Relaxed structures: InGaP2

Biaxial strain was applied to InGaP2 in the (001) plane. Positive strain is tensile. The atoms and the rest of the lattice relaxed, so that the only stress is the imposed one.

InGaP2 (I-42d), -3% biaxial strain in the (001) plane, relaxed in PBEsol (VASP):
{"group": "Fdd2", "cell": {"a": 7.774, "b": 7.775, "c": 11.58}, "sites": [["Ga", "8a", 0, 0, 0.8675], ["In", "8a", 0, 0, 0.3675], ["P", "16b", 0.0136, 0.2637, 0.2425]]}

InGaP2 (I-42d), -1.5% biaxial strain in the (001) plane, relaxed in PBEsol (VASP):
{"group": "Fdd2", "cell": {"a": 7.894, "b": 7.895, "c": 11.413}, "sites": [["Ga", "8a", 0, 0, 0.1325], ["In", "8a", 0, 0, 0.6325], ["P", "16b", 0.0135, 0.2365, 0.2575]]}

InGaP2 (I-42d), +1.5% biaxial strain in the (001) plane, relaxed in PBEsol (VASP):
{"group": "Fdd2", "cell": {"a": 8.134, "b": 8.135, "c": 11.066}, "sites": [["Ga", "8a", 0, 0, 0.8675], ["In", "8a", 0, 0, 0.3675], ["P", "16b", 0.0133, 0.2633, 0.2425]]}

InGaP2 (I-42d), +3% biaxial strain in the (001) plane, relaxed in PBEsol (VASP):
{"group": "Fdd2", "cell": {"a": 8.254, "b": 8.256, "c": 10.886}, "sites": [["Ga", "8a", 0, 0, 0.8675], ["In", "8a", 0, 0, 0.3675], ["P", "16b", 0.0132, 0.2632, 0.2425]]}

InGaP2 (I-42d), +3% biaxial strain in the (001) plane, other dimensions held, relaxed in PBEsol (VASP):
{"group": "Fdd2", "cell": {"a": 8.254, "b": 8.256, "c": 11.241}, "sites": [["Ga", "8a", 0, 0, 0.8675], ["In", "8a", 0, 0, 0.3675], ["P", "16b", 0.013, 0.263, 0.2425]]}
